Crystal record: TaNbPtCo3 (R3m)

TaNbPtCo3 was derived from TaNbRuCo3 (R3m; itself made from NbCo2 by substitution) by replacing Ru by Pt.

Method
Structure relaxed by r2SCAN in the program VASP. Also run on that structure: MS1 (VASP). Relaxed separately: PBEsol (GPAW) and the machine-learned potential MACE-MPA-0.

Computing times, on virtual CPUs of a shared Intel Xeon server
Method | k-points | One run
r2SCAN (VASP) | 9×9×9 | not given
r2SCAN (GPAW) | 9×9×9 | 3.5 min on 8 CPUs
PBEsol (GPAW) | 9×9×9 | 91 s on 8 CPUs
TPSS (VASP) | 9×9×9 | not given
MS1 (VASP) | 9×9×9 | not given
RPA@PBEsol (VASP) | n/a | not given
MACE-MPA-0 | n/a | under 1 s on 1 CPU
One run is the wall time to compute the 6-atom cell from scratch, at fixed geometry with those k-points, plus any analysis of its bands, orbitals and charges, which differs between methods. The RPA's time for a cell covers about twenty starts of its program, on the primitive cell and several k-meshes, which count as one run.

A machine-learned potential finds that this structure, once disturbed, distorts and gains at least 9 meV per atom. The properties listed below are for a state with no moment on Co. MS1 is a meta-GGA “made simple”, with one fitted parameter. The density of states is a broadened average over interpolated bands, and can be 20% or more from the value at the Fermi level itself.

Structure
Trigonal, R3m (No. 160, hexagonal axes), with a = 4.770 Å, c = 12.259 Å
Co 9b (0.0005, 0.5002, 0.1238)
Nb 3a (0, 0, 0.0103)
Pt 3a (0, 0, 0.6237)
Ta 3a (0, 0, 0.2445)

Properties
Property | Method and value
Formation energy (eV/atom) | r2SCAN gives −0.136, PBEsol gives −0.271, MACE-MPA-0 gives −0.252
Volume per atom (Å³) | r2SCAN gives 13.42, PBEsol gives 13.27, MACE-MPA-0 gives 13.75
Density of states at E_F (states/eV per atom) | r2SCAN gives 1.27, PBEsol gives 1.41, MS1 gives 1.06

It has no band gap in r2SCAN, and the states at the Fermi level are mainly Co d.

Stability
At 0 K, MACE-MPA-0 finds a vibration that is very soft or unstable. The RPA's numerical error is about 5 meV per atom in a crystal with a clear gap and 15 in one without, or at times three times that, so it doesn't resolve smaller differences. Its formation energies count from magnetic elements whose own energies can be 0.1 to 0.2 eV per atom off. In RPA@PBEsol (VASP), at the r2SCAN geometry and so with some strain energy, this crystal's formation energy from the elements is −0.234 eV/atom.